Magnetic moments of Hf2NbVGa12 (P4mm)

The starting structure is that of ScHf3Ga12 (P4mm), with Sc replaced by V, and the Hf on one of its sites replaced by Nb.

VASP relaxed the atoms and the lattice in PBE, with PBE PAW potentials (V_pv, Ga_d, Nb_pv, Hf_pv), a 520 eV cutoff, Gaussian smearing of 0.1 eV and 7×7×2 k-points along the computed cell's own vectors. The spins are collinear and spin–orbit coupling is left out, so no moment has an orbital part. An atom's moment is the part within a sphere round it, so the atoms' moments needn't add up to the cell's. In a test, such moments on V to Ni lay typically 0.2 to 0.4 μB from measured ordered moments.

Computing times, on virtual CPUs of a shared Intel Xeon server
Method | k-points | Work | Runs | Total CPU time
PBE (VASP) | 7×7×2 | 1 cell of 16 atoms, relaxed | 5 | 2.3 h
A total includes any relaxation, mostly from another method's geometry, and further runs for band edges, spin states, other properties or references, whose cells and meshes can differ.

The PBE formation energy is against the pure elements, each relaxed by the same method, and has no fitted corrections. In a test on known compounds, such values lay typically 0.05 eV per atom from measured enthalpies, and over 0.18 in one case of ten. It doesn't show whether the crystal is stable against other compounds.

The crystal is tetragonal (P4mm). Its 16-atom cell in fractional coordinates:
a, b, c = 3.931, 3.931, 17.121 Å; α, β, γ = 90°, 90°, 90°
V 0.5 0.5 0.3785
Ga 0.5 0 0.0047
Ga 0 0.5 0.4907
Ga 0.5 0 0.4907
Ga 0 0.5 0.0047
Ga 0.5 0.5 0.1299
Ga 0 0 0.6176
Ga 0 0 0.3762
Ga 0.5 0.5 0.8774
Ga 0 0.5 0.2566
Ga 0.5 0 0.7479
Ga 0.5 0 0.2566
Ga 0 0.5 0.7479
Nb 0 0 0.1237
Hf 0 0 0.8819
Hf 0.5 0.5 0.6149

Spin moments in μB, in the same order of atoms:
PBE: 1.24 0.00 −0.02 −0.02 0.00 −0.01 0.00 −0.02 0.00 −0.02 0.00 −0.02 0.00 −0.05 0.00 −0.04

Property | Method and value
Net spin moment of the 16-atom cell | PBE gives 1.08 μB
Formation energy | PBE gives −0.256 eV/atom
Volume | PBE gives 16.53 Å³ per atom

In PBE the state given has parallel spins, and no gap or one of under 0.1 eV. Its spins started with sizes of 2.5 μB on V. The crystal was relaxed from a start with parallel spins. No other order was tried, so the true one is left open. The relaxation kept the symmetry of the atoms and their starting spins. Any distortions of under 0.02 Å were then averaged out.